Crystal record: Ba2Fe2OSe2Cl2 (I4/mmm)

Ba2Fe2OSe2Cl2 was derived from Ba2Fe2OSe2F2 (I4/mmm) by replacing F by Cl.

The geometry is from r2SCAN (our DFT code, 500 eV cutoff) under symmetry constraints. Values from PBEsol (our DFT code) and the machine-learned potential CHGNet 0.3.0 follow a separate relaxation.

Computing times, on virtual CPUs of a shared AMD EPYC server
Method | k-points | One run
r2SCAN (our DFT code) | 6×6×6 | 2 min on 1 CPU
PBEsol (our DFT code) | 6×6×6 | 89 s on 1 CPU
r2SCAN (our DFT code, second run) | 6×6×6 | 70 s on 1 CPU
HSE06 (our DFT code) | 6×6×6 | 2.5 min on 12 CPUs
CHGNet 0.3.0 | n/a | under 1 s on 1 CPU
PBEsol+DMFT (w2dynamics) | 8×8×8 | not given
One run is the wall time to compute the 9-atom cell from scratch, at fixed geometry with those k-points, plus any analysis of its bands, orbitals and charges, which differs between methods. DMFT's k-points and times are for primitive cells, which can have fewer atoms, and one run covers its bands and all the iterations of its loop.

The density of states is a broadened average over interpolated bands, and can be 20% or more from the value at the Fermi level itself. Bulk Ba2Fe2OSe2Cl2 was computed with parallel spins. At its relaxed geometry under PBEsol, the lower of two antiparallel starts ends within 15 meV per magnetic atom, so the true order is left open.

The crystal is tetragonal (I4/mmm). Its primitive cell in fractional coordinates:
a, b, c = 4.375, 4.375, 10.954 Å; α, β, γ = 101.52°, 78.48°, 90°
O 0 0 0
Cl 0.75 0.75 0.5
Cl 0.25 0.25 0.5
Fe 0.5 0 0
Fe 0 0.5 0
Se 0.4191 0.5809 0.1618
Se 0.5809 0.4191 0.8382
Ba 0.1512 0.8488 0.6977
Ba 0.8488 0.1512 0.3023

Property | Method and value
Formation energy (eV/atom) | r2SCAN gives −1.720, PBEsol gives −1.411
Spin moment per atom (μB) | r2SCAN gives 0.89, PBEsol gives 0.89
Volume per atom (Å³) | r2SCAN gives 22.35, PBEsol gives 21.20, CHGNet 0.3.0 gives 22.94
Bulk modulus (GPa) | r2SCAN gives 58, PBEsol gives 61, CHGNet 0.3.0 gives 58
Density of states at E_F (states/eV per atom) | r2SCAN gives 0.28, PBEsol gives 0.41
Shear modulus (GPa) | r2SCAN gives 21, PBEsol gives 18, CHGNet 0.3.0 gives 16

It has no band gap in r2SCAN, and the states at the Fermi level are mainly Fe d. OFR2 in the program VASP has no result, as it failed a test of convergence. Dynamical mean-field theory (PBEsol+DMFT in w2dynamics; U = 7.2 eV and J = 0.82 eV on Fe d; a static U of 4 eV on Cl p and 8 eV on O p and 3 eV on Se p) describes the paramagnet at 600 K. Such results depend on U and J, and a gap is typically 0.6 eV off. The paramagnet is an insulator, whose states are 93% Fe d just below the gap and 50% just above. It has a gap of about 2.0 eV and unscreened d moments of up to 3.9 μB.

At 0 K, PBEsol finds no imaginary vibration at the zone centre.